Relaxed structures: MgSn3PbSe5

A uniaxial stress strained MgSn3PbSe5 along [001]. Positive strain is tensile. Indices refer to the conventional cell of the ordered crystal (Cm). The atoms and the rest of the lattice relaxed, so that the only stress is the imposed one.

MgSn3PbSe5 (Cm), relaxed in optPBE-vdW (VASP):
{"group": "Cm", "cell": {"a": 14.162, "b": 4.26, "c": 10.536, "beta": 119.7}, "sites": [["Mg", "2a", 0.0001, 0, 0.4998], ["Pb", "2a", 0.3985, 0, 0.1014], ["Se", "2a", 0.0051, 0, 0.0013], ["Se", "2a", 0.0888, 0.5, 0.4139], ["Se", "2a", 0.1917, 0, 0.7787], ["Se", "2a", 0.3106, 0.5, 0.2304], ["Se", "2a", 0.4142, 0, 0.597], ["Sn", "2a", 0.0958, 0.5, 0.8867], ["Sn", "2a", 0.1996, 0, 0.3011], ["Sn", "2a", 0.2956, 0.5, 0.6898]]}

MgSn3PbSe5 (Cm), -0.5% uniaxial strain along [001], relaxed in HSE06 (VASP):
{"group": "Cm", "cell": {"a": 13.989, "b": 4.209, "c": 10.371, "beta": 119.51}, "sites": [["Mg", "2a", 0.0002, 0, 0.4997], ["Pb", "2a", 0.0997, 0.5, 0.8971], ["Se", "2a", 0.0859, 0.5, 0.4013], ["Se", "2a", 0.1894, 0, 0.7696], ["Se", "2a", 0.3074, 0.5, 0.22], ["Se", "2a", 0.4105, 0, 0.5857], ["Se", "2a", 0.4933, 0.5, 0.9972], ["Sn", "2a", 0.2079, 0, 0.3122], ["Sn", "2a", 0.2992, 0.5, 0.7008], ["Sn", "2a", 0.4065, 0, 0.1165]]}

MgSn3PbSe5 (Cm), -0.5% uniaxial strain along [001], relaxed in PBEsol (VASP):
{"group": "Cm", "cell": {"a": 13.836, "b": 4.174, "c": 10.238, "beta": 119.5}, "sites": [["Mg", "2a", 0.4992, 0.5, 0.4994], ["Pb", "2a", 0.3984, 0, 0.1018], ["Se", "2a", 0.0045, 0, 0.9986], ["Se", "2a", 0.0904, 0.5, 0.4123], ["Se", "2a", 0.193, 0, 0.7801], ["Se", "2a", 0.3063, 0.5, 0.224], ["Se", "2a", 0.4121, 0, 0.5953], ["Sn", "2a", 0.0985, 0.5, 0.8906], ["Sn", "2a", 0.1991, 0, 0.3043], ["Sn", "2a", 0.2985, 0.5, 0.6936]]}

MgSn3PbSe5 (Cm), -0.5% uniaxial strain along [001], relaxed in r2SCAN (VASP):
{"group": "Cm", "cell": {"a": 14.016, "b": 4.214, "c": 10.396, "beta": 119.55}, "sites": [["Mg", "2a", 0.0001, 0, 0.5007], ["Pb", "2a", 0.3996, 0, 0.102], ["Se", "2a", 0.007, 0, 0.0028], ["Se", "2a", 0.0894, 0.5, 0.4146], ["Se", "2a", 0.1926, 0, 0.7798], ["Se", "2a", 0.3113, 0.5, 0.2316], ["Se", "2a", 0.4144, 0, 0.5989], ["Sn", "2a", 0.0932, 0.5, 0.8834], ["Sn", "2a", 0.2007, 0, 0.2987], ["Sn", "2a", 0.2917, 0.5, 0.6875]]}

MgSn3PbSe5 (Cm), -0.5% uniaxial strain along [001], relaxed in optPBE-vdW (VASP):
{"group": "Cm", "cell": {"a": 14.168, "b": 4.265, "c": 10.48, "beta": 119.54}, "sites": [["Mg", "2a", 0.4999, 0.5, 0.4998], ["Pb", "2a", 0.3982, 0, 0.1013], ["Se", "2a", 0.0052, 0, 0.0011], ["Se", "2a", 0.0889, 0.5, 0.4135], ["Se", "2a", 0.1919, 0, 0.7786], ["Se", "2a", 0.3105, 0.5, 0.2301], ["Se", "2a", 0.4145, 0, 0.5969], ["Sn", "2a", 0.0958, 0.5, 0.8872], ["Sn", "2a", 0.1994, 0, 0.3015], ["Sn", "2a", 0.2957, 0.5, 0.6901]]}

MgSn3PbSe5 (Cm), +0.5% uniaxial strain along [001], relaxed in HSE06 (VASP):
{"group": "Cm", "cell": {"a": 13.976, "b": 4.199, "c": 10.475, "beta": 119.81}, "sites": [["Mg", "2a", 0.0001, 0, 0.4999], ["Pb", "2a", 0.4016, 0, 0.1024], ["Se", "2a", 0.0069, 0, 0.0042], ["Se", "2a", 0.0889, 0.5, 0.4158], ["Se", "2a", 0.1918, 0, 0.7805], ["Se", "2a", 0.3106, 0.5, 0.2313], ["Se", "2a", 0.413, 0, 0.5996], ["Sn", "2a", 0.0939, 0.5, 0.8822], ["Sn", "2a", 0.2014, 0, 0.2978], ["Sn", "2a", 0.2918, 0.5, 0.6864]]}

MgSn3PbSe5 (Cm), +0.5% uniaxial strain along [001], relaxed in PBEsol (VASP):
{"group": "Cm", "cell": {"a": 13.826, "b": 4.16, "c": 10.341, "beta": 119.83}, "sites": [["Mg", "2a", 0.4994, 0.5, 0.4995], ["Pb", "2a", 0.3986, 0, 0.1019], ["Se", "2a", 0.0045, 0, 0.9986], ["Se", "2a", 0.0904, 0.5, 0.4126], ["Se", "2a", 0.1928, 0, 0.7801], ["Se", "2a", 0.3066, 0.5, 0.2246], ["Se", "2a", 0.4118, 0, 0.5953], ["Sn", "2a", 0.0982, 0.5, 0.8901], ["Sn", "2a", 0.1993, 0, 0.304], ["Sn", "2a", 0.2983, 0.5, 0.6934]]}

MgSn3PbSe5 (Cm), +0.5% uniaxial strain along [001], relaxed in r2SCAN (VASP):
{"group": "Cm", "cell": {"a": 14.003, "b": 4.204, "c": 10.5, "beta": 119.84}, "sites": [["Mg", "2a", 0.0003, 0, 0.5001], ["Pb", "2a", 0.401, 0, 0.1014], ["Se", "2a", 0.0073, 0, 0.0045], ["Se", "2a", 0.0886, 0.5, 0.4164], ["Se", "2a", 0.1919, 0, 0.7805], ["Se", "2a", 0.3112, 0.5, 0.2325], ["Se", "2a", 0.4133, 0, 0.6], ["Sn", "2a", 0.0939, 0.5, 0.8819], ["Sn", "2a", 0.2012, 0, 0.2969], ["Sn", "2a", 0.2914, 0.5, 0.6856]]}

MgSn3PbSe5 (Cm), +0.5% uniaxial strain along [001], relaxed in optPBE-vdW (VASP):
{"group": "Cm", "cell": {"a": 14.157, "b": 4.255, "c": 10.586, "beta": 119.84}, "sites": [["Mg", "2a", 0.0002, 0, 0.4996], ["Pb", "2a", 0.3989, 0, 0.1014], ["Se", "2a", 0.0051, 0, 0.0016], ["Se", "2a", 0.0886, 0.5, 0.4143], ["Se", "2a", 0.1915, 0, 0.7788], ["Se", "2a", 0.3107, 0.5, 0.2309], ["Se", "2a", 0.4139, 0, 0.5972], ["Sn", "2a", 0.0957, 0.5, 0.8862], ["Sn", "2a", 0.1998, 0, 0.3007], ["Sn", "2a", 0.2954, 0.5, 0.6893]]}

MgSn3PbSe5 (Cm), +1% uniaxial strain along [001], relaxed in HSE06 (VASP):
{"group": "Cm", "cell": {"a": 13.971, "b": 4.195, "c": 10.527, "beta": 119.96}, "sites": [["Mg", "2a", 0.0003, 0, 0.4996], ["Pb", "2a", 0.4022, 0, 0.1021], ["Se", "2a", 0.007, 0, 0.005], ["Se", "2a", 0.0885, 0.5, 0.4166], ["Se", "2a", 0.1913, 0, 0.7807], ["Se", "2a", 0.3107, 0.5, 0.2319], ["Se", "2a", 0.4123, 0, 0.6002], ["Sn", "2a", 0.0942, 0.5, 0.8814], ["Sn", "2a", 0.2017, 0, 0.297], ["Sn", "2a", 0.2918, 0.5, 0.6855]]}

MgSn3PbSe5 (Cm), +1% uniaxial strain along [001], relaxed in PBEsol (VASP):
{"group": "Cm", "cell": {"a": 13.819, "b": 4.154, "c": 10.392, "beta": 119.99}, "sites": [["Mg", "2a", 0.4995, 0.5, 0.4995], ["Pb", "2a", 0.3987, 0, 0.102], ["Se", "2a", 0.0045, 0, 0.9987], ["Se", "2a", 0.0905, 0.5, 0.4126], ["Se", "2a", 0.1927, 0, 0.7801], ["Se", "2a", 0.3068, 0.5, 0.2249], ["Se", "2a", 0.4117, 0, 0.5954], ["Sn", "2a", 0.0981, 0.5, 0.8898], ["Sn", "2a", 0.1995, 0, 0.3039], ["Sn", "2a", 0.2981, 0.5, 0.6932]]}

MgSn3PbSe5 (Cm), +1% uniaxial strain along [001], relaxed in r2SCAN (VASP):
{"group": "Cm", "cell": {"a": 13.998, "b": 4.2, "c": 10.553, "beta": 119.99}, "sites": [["Mg", "2a", 0.0005, 0, 0.4998], ["Pb", "2a", 0.4017, 0, 0.1011], ["Se", "2a", 0.0074, 0, 0.0053], ["Se", "2a", 0.0882, 0.5, 0.4173], ["Se", "2a", 0.1914, 0, 0.7808], ["Se", "2a", 0.3112, 0.5, 0.233], ["Se", "2a", 0.4126, 0, 0.6006], ["Sn", "2a", 0.0942, 0.5, 0.8811], ["Sn", "2a", 0.2015, 0, 0.2961], ["Sn", "2a", 0.2913, 0.5, 0.6847]]}

MgSn3PbSe5 (Cm), +1% uniaxial strain along [001], relaxed in optPBE-vdW (VASP):
{"group": "Cm", "cell": {"a": 14.153, "b": 4.249, "c": 10.638, "beta": 119.99}, "sites": [["Mg", "2a", 0.4996, 0.5, 0.5005], ["Pb", "2a", 0.1007, 0.5, 0.8988], ["Se", "2a", 0.0865, 0.5, 0.4024], ["Se", "2a", 0.1892, 0, 0.7686], ["Se", "2a", 0.3087, 0.5, 0.2209], ["Se", "2a", 0.4116, 0, 0.5851], ["Se", "2a", 0.4948, 0.5, 0.9978], ["Sn", "2a", 0.2048, 0, 0.3114], ["Sn", "2a", 0.3, 0.5, 0.7], ["Sn", "2a", 0.4042, 0, 0.1145]]}

MgSn3PbSe5 (Cm), +1% uniaxial strain along [001], other dimensions held, relaxed in HSE06 (VASP):
{"group": "Cm", "cell": {"a": 14.015, "b": 4.204, "c": 10.527, "beta": 119.9}, "sites": [["Mg", "2a", 0.0002, 0, 0.4996], ["Pb", "2a", 0.4027, 0, 0.1023], ["Se", "2a", 0.0073, 0, 0.0056], ["Se", "2a", 0.0883, 0.5, 0.4169], ["Se", "2a", 0.1913, 0, 0.7809], ["Se", "2a", 0.3109, 0.5, 0.2321], ["Se", "2a", 0.4124, 0, 0.6005], ["Sn", "2a", 0.0938, 0.5, 0.8806], ["Sn", "2a", 0.202, 0, 0.2964], ["Sn", "2a", 0.2911, 0.5, 0.685]]}

MgSn3PbSe5 (Cm), +1% uniaxial strain along [001], other dimensions held, relaxed in PBEsol (VASP):
{"group": "Cm", "cell": {"a": 13.868, "b": 4.166, "c": 10.392, "beta": 119.91}, "sites": [["Mg", "2a", 0.4995, 0.5, 0.4994], ["Pb", "2a", 0.3989, 0, 0.1022], ["Se", "2a", 0.0045, 0, 0.9988], ["Se", "2a", 0.0905, 0.5, 0.4127], ["Se", "2a", 0.1928, 0, 0.7803], ["Se", "2a", 0.307, 0.5, 0.225], ["Se", "2a", 0.4117, 0, 0.5955], ["Sn", "2a", 0.0976, 0.5, 0.8893], ["Sn", "2a", 0.1996, 0, 0.3035], ["Sn", "2a", 0.2978, 0.5, 0.6931]]}

MgSn3PbSe5 (Cm), +1% uniaxial strain along [001], other dimensions held, relaxed in r2SCAN (VASP):
{"group": "Cm", "cell": {"a": 14.041, "b": 4.208, "c": 10.553, "beta": 119.95}, "sites": [["Mg", "2a", 0.0003, 0, 0.4998], ["Pb", "2a", 0.4021, 0, 0.1011], ["Se", "2a", 0.0078, 0, 0.0058], ["Se", "2a", 0.088, 0.5, 0.4176], ["Se", "2a", 0.1915, 0, 0.7811], ["Se", "2a", 0.3114, 0.5, 0.2331], ["Se", "2a", 0.4127, 0, 0.6009], ["Sn", "2a", 0.0938, 0.5, 0.8806], ["Sn", "2a", 0.2018, 0, 0.2957], ["Sn", "2a", 0.2905, 0.5, 0.6842]]}

MgSn3PbSe5 (Cm), +1% uniaxial strain along [001], other dimensions held, relaxed in optPBE-vdW (VASP):
{"group": "Cm", "cell": {"a": 14.197, "b": 4.26, "c": 10.638, "beta": 119.94}, "sites": [["Mg", "2a", 0.0005, 0, 0.4994], ["Pb", "2a", 0.3996, 0, 0.1011], ["Se", "2a", 0.0055, 0, 0.0029], ["Se", "2a", 0.0883, 0.5, 0.4153], ["Se", "2a", 0.1913, 0, 0.7795], ["Se", "2a", 0.3111, 0.5, 0.2317], ["Se", "2a", 0.4136, 0, 0.5982], ["Sn", "2a", 0.0954, 0.5, 0.8848], ["Sn", "2a", 0.2001, 0, 0.2991], ["Sn", "2a", 0.2946, 0.5, 0.6879]]}
